Trigonal Pb2Cd6S7Se from first principles

The starting structure is that of CdS (P6_3mc), with 1/8 of the S replaced by Se and 1/4 of the Cd replaced by Pb in one ordered arrangement.

We optimised the atoms and lattice with plane-wave r2SCAN in VASP, keeping the symmetry. We then ran the hybrid HSE06 (VASP) on the result.

Computing times, on virtual CPUs of a shared AMD EPYC server
Method | k-points | One run
r2SCAN (VASP) | 7×7×1 | not given
GLLB-SC (GPAW) | 7×7×1 | 3.9 min on 2 CPUs
TASK (GPAW) | 7×7×1 | 11 min on 6 CPUs
r2SCAN0 (VASP) | 4×4×1 | not given
HSE06 (VASP) | 4×4×1 | not given
One run is the wall time to compute the 16-atom cell from scratch, at fixed geometry with those k-points, plus any analysis of its bands, orbitals and charges, which differs between methods.

A machine-learned potential finds that this structure, once disturbed, distorts and gains at least 30 meV per atom. Spin-orbit coupling is left out of the properties listed below, though the crystal holds Pb. The formation energy's elemental references include the S8 molecule. Optical values are for the mean permittivity over polarisations, from direct transitions, broadened by 0.1 eV or more, and lack excitons, local fields and phonons. They have a k-mesh of their own, which can leave them a few per cent off. For HSE06 they come from the transitions of r2SCAN, all moved by the difference between the direct gaps, which can jump by a few tenths of an eV where that gap changes its k-point or its bands. The onset of absorption is not the band gap. In tests on known crystals, it was typically 23% too low in PBEsol and 8% too low in r2SCAN, but 9% too high with the hybrid HSE06.

Property | Method and value
Band gap (eV) | r2SCAN gives 1.38, HSE06 gives 1.87
Formation energy (eV/atom) | r2SCAN gives −0.689
Volume per atom (Å³) | r2SCAN gives 28.10
Onset of strong absorption (10 per μm), in eV | HSE06 gives 2.77

In r2SCAN the gap is direct; the valence edge is mainly Se p; the conduction edge is mainly Cd s and S s. r2SCAN0 typically makes a semiconductor's gap 0.7 eV too wide. The hybrid r2SCAN0 in the program VASP disagrees on the band gap, giving 2.77 eV. LDA in the program Quantum ESPRESSO disagrees on the band gap, giving 0.78 eV.

At 0 K, the machine-learned potential SevenNet-0 finds a vibration that is very soft or unstable.

The crystal is trigonal (P3m1). Its primitive cell in fractional coordinates:
a, b, c = 4.225, 4.225, 29.083 Å; α, β, γ = 90°, 90°, 120°
S 0 0 0.2172
S 0.6667 0.3333 0.1028
S 0 0 0.4819
S 0.6667 0.3333 0.3314
S 0 0 0.7121
S 0.6667 0.3333 0.5978
S 0.6667 0.3333 0.8265
Se 0 0 0.9804
Cd 0 0 0.1281
Cd 0.6667 0.3333 0.0142
Cd 0.6667 0.3333 0.2424
Cd 0 0 0.6231
Cd 0.6667 0.3333 0.509
Cd 0.6667 0.3333 0.7375
Pb 0 0 0.3773
Pb 0 0 0.8723